Crystal record: BiAgSeTe (R3m)

This crystal was modelled from LaAgSeTe (R3m; itself made from CaTe by substitution) by replacing La by Bi.

Method
Structure relaxed by PBE+D3(BJ) in the program VASP. Also run on that structure: the hybrid HSE06@PBE (GPAW) and LDA (GPAW). Relaxed separately: the machine-learned potential PET-OMat-S+D3(BJ).

Computing times, on virtual CPUs of a shared server
Method | k-points | One run
PBE+D3(BJ) (VASP) | 8×8×8 | not given
LDA (GPAW) | 8×8×8 | 2.7 min on 2 CPUs
HSE06@PBE (GPAW) | 5×5×5 | 13 min on 2 CPUs
PET-OMat-S+D3(BJ) | n/a | under 1 s on 1 CPU
One run is the wall time to compute the 4-atom cell from scratch, at fixed geometry with those k-points, plus any analysis of its bands, orbitals and charges, which differs between methods.

The HSE06@PBE k-mesh misses a band edge, which was reached by a step of 0.24 eV along the PBE+D3(BJ) bands. Spin-orbit coupling is left out of the properties listed below, though the crystal holds Bi and Te.

Properties
Band gap (eV): PBE+D3(BJ) gives 0.09, HSE06@PBE gives 0.56, LDA gives 0.00
Formation energy (eV/atom): PBE+D3(BJ) gives −0.208, PET-OMat-S+D3(BJ) gives −0.205
Volume per atom (Å³): PBE+D3(BJ) gives 26.19, PET-OMat-S+D3(BJ) gives 26.07
Bulk modulus (GPa): PET-OMat-S+D3(BJ) gives 58

Stability
At 0 K, PET-OMat-S+D3(BJ) finds no imaginary vibration in a supercell of 16 atoms.

Structure
data_BiAgSeTe
_symmetry_space_group_name_H-M 'R3m'
_symmetry_Int_Tables_number 160
_cell_length_a 4.261
_cell_length_b 4.261
_cell_length_c 19.987
_cell_angle_alpha 90
_cell_angle_beta 90
_cell_angle_gamma 120
loop_
_atom_site_label
_atom_site_fract_x
_atom_site_fract_y
_atom_site_fract_z
Se1 0 0 0.7565
Ag1 0 0 0.4943
Te1 0 0 0.2436
Bi1 0 0 0.0057

Ag has 3 Se at 2.84 and 3 Te at 2.96 Å; Bi has 3 Se at 2.98 and 3 Te at 3.11 Å.